Crystal record: LiAuO (Cmme)

This crystal was modelled from InCuO (Cmme; itself made from Cu2O by substitution) by replacing Cu by Au, then replacing In by Li.

PBEsol: plane-wave DFT (VASP), gave the structure
SCAN: meta-GGA DFT (VASP), at the PBEsol geometry

Computing times, on virtual CPUs of a shared server
Method | k-points | One run
PBEsol (VASP) | 7×7×8 | 80 s on 1 CPU
SCAN (VASP) | 7×7×8 | 7.6 min on 1 CPU
One run is the wall time to compute the 6-atom cell from scratch, at fixed geometry with those k-points, plus any analysis of its bands, orbitals and charges, which differs between methods.

The cell's proportions changed by 43% as it relaxed. In PBEsol, the conduction edge lies off the points of symmetry and was only roughly located, which at times puts the electron mass 10% or more off.

Property | Method and value
Band gap (eV) | PBEsol gives 1.14, SCAN gives 1.35
Formation energy (eV/atom) | PBEsol gives −0.937
Volume per atom (Å³) | PBEsol gives 14.45
Bulk modulus (GPa) | PBEsol gives 69
Harmonic-mean electron mass (m_e) | PBEsol gives 0.477
Harmonic-mean hole mass (m_e) | PBEsol gives 0.39
Shear modulus (GPa) | PBEsol gives 11
Debye temperature from elasticity (K) | PBEsol gives 155
Highest TO phonon at Γ (cm⁻¹) | PBEsol gives 722

In PBEsol the gap is indirect; the valence edge is mainly Au d and Au s. Local-orbital revPBE in the program SIESTA disagrees on the volume per atom, giving 15.55 Å³. The machine-learned potential SevenNet-0 has no result, as it relaxes the parent to another structure.

At 0 K, PBEsol finds it unstable, with imaginary vibration at the zone centre (down to 40i cm⁻¹).

The crystal is orthorhombic (Cmme). Its primitive cell in fractional coordinates:
a, b, c = 4.567, 4.567, 4.16 Å; α, β, γ = 90°, 90°, 92.48°
O 0.25 0.75 0.2237
O 0.75 0.25 0.7763
Au 0.5 0.5 0.5
Au 0 0 0.5
Li 0 0.5 0
Li 0.5 0 0